Relaxed structures: TiVO4

Films of TiVO4 with (010) faces were cut to different thicknesses. Each has the bulk's composition, and bare surfaces. Indices refer to the conventional cell of the ordered crystal (Cmmm). On the tetragonal axes of the simpler crystal in which Ti and V aren't told apart, (010) is of the type {110}. The in-plane lattice was held at the bulk's, and all atoms relaxed.

TiVO4 (Cmmm), spin-polarized, relaxed in PBE (VASP):
{"group": "Cmmm", "cell": {"a": 6.518, "b": 6.578, "c": 2.906}, "sites": [["O", "4h", 0.1985, 0, 0.5], ["O", "4i", 0, 0.3073, 0], ["Ti", "2a", 0, 0, 0], ["V", "2c", 0, 0.5, 0.5]]}

The (010) surface of TiVO4 (Cmmm), 6.6 Å film, spin-polarized, relaxed in PBE (VASP):
12
Lattice="2.9058 0 0 0 6.5179 0 0 0 18.8239" pbc="T T F"
O 0 0 6.463
V 1.453 0 7.493
O 1.453 2.015 7.643
O 1.453 4.503 7.643
Ti 0 3.259 8.043
O 0 0 8.968
O 0 3.259 9.856
Ti 0 0 10.781
O 1.453 1.244 11.181
O 1.453 5.274 11.181
V 1.453 3.259 11.331
O 0 3.259 12.361

The (010) surface of TiVO4 (Cmmm), 9.9 Å film, spin-polarized, relaxed in PBE (VASP):
18
Lattice="2.9058 0 0 0 6.5179 0 0 0 22.1127" pbc="T T F"
O 0 0 6.576
V 1.453 0 7.635
O 1.453 2.016 7.579
O 1.453 4.502 7.579
Ti 0 3.259 7.91
O 0 0 9.034
O 0 3.259 9.736
Ti 0 0 11.056
O 1.453 1.314 11.056
V 1.453 3.259 11.056
O 1.453 5.204 11.056
O 0 3.259 12.376
O 0 0 13.078
Ti 0 3.259 14.203
V 1.453 0 14.477
O 1.453 2.016 14.534
O 1.453 4.502 14.534
O 0 0 15.537

The (010) surface of TiVO4 (Cmmm), 13.2 Å film, spin-polarized, relaxed in PBE (VASP):
24
Lattice="2.9058 0 0 0 6.5179 0 0 0 25.4015" pbc="T T F"
O 0 0 6.46
V 1.453 0 7.503
O 1.453 2.015 7.577
O 1.453 4.503 7.577
Ti 0 3.259 7.959
O 0 0 8.939
O 0 3.259 9.774
Ti 0 0 10.825
O 1.453 1.296 11.006
O 1.453 5.222 11.006
V 1.453 3.259 11.18
O 0 3.259 12.352
O 0 0 13.049
V 1.453 0 14.222
O 1.453 1.963 14.396
O 1.453 4.555 14.396
Ti 0 3.259 14.577
O 0 0 15.628
O 0 3.259 16.463
Ti 0 0 17.442
O 1.453 1.244 17.824
O 1.453 5.274 17.824
V 1.453 3.259 17.898
O 0 3.259 18.941
